Computed properties of Cd4ZnS5 (Cm)

The starting structure is that of CdS (F-43m), with 1/5 of the Cd replaced by Zn in one ordered arrangement.

Method
PBEsol: plane-wave DFT (GPAW), gave the structure
HSE06@PBE: hybrid DFT (GPAW), at the PBEsol geometry
PET-OMAD-S: machine-learned potential, relaxed for itself

Computing times, on virtual CPUs of a shared server
Method | k-points | One run
PBEsol (GPAW) | 6×6×6 | 4.5 min on 8 CPUs
MS2 (VASP) | 6×6×6 | not given
HSE06@PBE (GPAW) | 4×4×4 | 15 min on 8 CPUs
PET-OMAD-S | n/a | under 1 s on 1 CPU
One run is the wall time to compute the 10-atom cell from scratch, at fixed geometry with those k-points, plus any analysis of its bands, orbitals and charges, which differs between methods.

The formation energy's elemental references include the S8 molecule.

Structure
The crystal is monoclinic (Cm). Its primitive cell in POSCAR format:
Cd4ZnS5
1.0
0 -4.0328 0
-6.7091 2.0164 -0.0084
-1.8406 2.0164 -8.6571
S Zn Cd
5 1 4
Direct
0.8033 0.1599 0.4467
0.3863 0.9277 0.8448
0.0026 0.7511 0.2542
0.6123 0.554 0.6707
0.1941 0.3571 0.0311
0.1992 0.5982 0.8001
0.995 0.9936 0.9964
0.605 0.7978 0.4121
0.7969 0.4043 0.1895
0.4053 0.2062 0.6044

Stability
At 0 K, PET-OMAD-S finds no imaginary vibration in a supercell of 80 atoms.

Properties
Band gap (eV): PBEsol gives 1.12, HSE06@PBE gives 2.21
Formation energy (eV/atom): PBEsol gives −0.671, PET-OMAD-S gives −0.664
Volume per atom (Å³): PBEsol gives 23.42, PET-OMAD-S gives 23.52
Bulk modulus (GPa): PET-OMAD-S gives 62
Harmonic-mean electron mass (m_e): PBEsol gives 0.123
Harmonic-mean hole mass (m_e): PBEsol gives 0.31

In PBEsol the gap is direct; the valence edge is mainly S p; the conduction edge is mainly S s and Cd s.

Experiment
A sample of this composition has been made, with a cell that fits P63mc (Raviprakash et al., 2009).